Monoclinic SbBiTe4 from first principles

This crystal was derived from SbVTe4 (P2/m; itself made from PtTe2 by substitution) by replacing V by Bi.

The geometry is from PBE+D3(BJ) (VASP, 500 eV cutoff) under symmetry constraints.

Computing times, on virtual CPUs of a shared server
Method | k-points | One run
PBE+D3(BJ) (VASP) | 6×9×5 | 3.2 min on 1 CPU
r2SCAN (VASP) | 6×9×5 | 8.5 min on 1 CPU
One run is the wall time to compute the 6-atom cell from scratch, at fixed geometry with those k-points, plus any analysis of its bands, orbitals and charges, which differs between methods.

The cell's proportions changed by 22% as it relaxed. The density of states is a broadened average over interpolated bands, and can be 20% or more from the value at the Fermi level itself.

The crystal is monoclinic (P2/m). Its primitive cell in JSON:
{"lattice_angstrom": [[5.6418, 0.0, -0.2003], [0.0, 4.3243, 0.0], [-0.2352, 0.0, 7.8088]], "species": ["Bi", "Sb", "Te", "Te", "Te", "Te"], "fractional": [[0.0, 0.0, 0.0], [0.0, 0.5, 0.5], [0.3214, 0.5, 0.8356], [0.691, 0.0, 0.6544], [0.309, 0.0, 0.3456], [0.6786, 0.5, 0.1644]]}

Property | PBE+D3(BJ)
Formation energy (eV/atom) | −0.078
Volume per atom (Å³) | 31.72
Density of states at E_F (states/eV per atom) | 0.60

It has no band gap in PBE+D3(BJ), and the states at the Fermi level are mainly Te p.